Relaxed structures: Fe5Co2Ni3

In Fe5Co2Ni3, every Ni atom was replaced by Pd or Pt. Each began in the structure of Fe5Co2Ni3, and the atoms and the lattice relaxed within its symmetry.

Fe5Co2Pt3 (P4/mmm), spin-polarized, relaxed in PBE:
{"group": "P4/mmm", "cell": {"a": 2.75, "c": 17.248}, "sites": [["Co", "2h", 0.5, 0.5, 0.1964], ["Fe", "1b", 0, 0, 0.5], ["Fe", "2g", 0, 0, 0.1084], ["Fe", "2g", 0, 0, 0.2838], ["Pt", "1c", 0.5, 0.5, 0], ["Pt", "2h", 0.5, 0.5, 0.3914]]}

Fe5Co2Pt3 (P4/mmm), held on the lattice of Fe5Co2Ni3, spin-polarized, relaxed in PBE:
{"group": "P4/mmm", "cell": {"a": 2.532, "c": 17.695}, "sites": [["Co", "2h", 0.5, 0.5, 0.196], ["Fe", "1b", 0, 0, 0.5], ["Fe", "2g", 0, 0, 0.1069], ["Fe", "2g", 0, 0, 0.2863], ["Pt", "1c", 0.5, 0.5, 0], ["Pt", "2h", 0.5, 0.5, 0.3932]]}
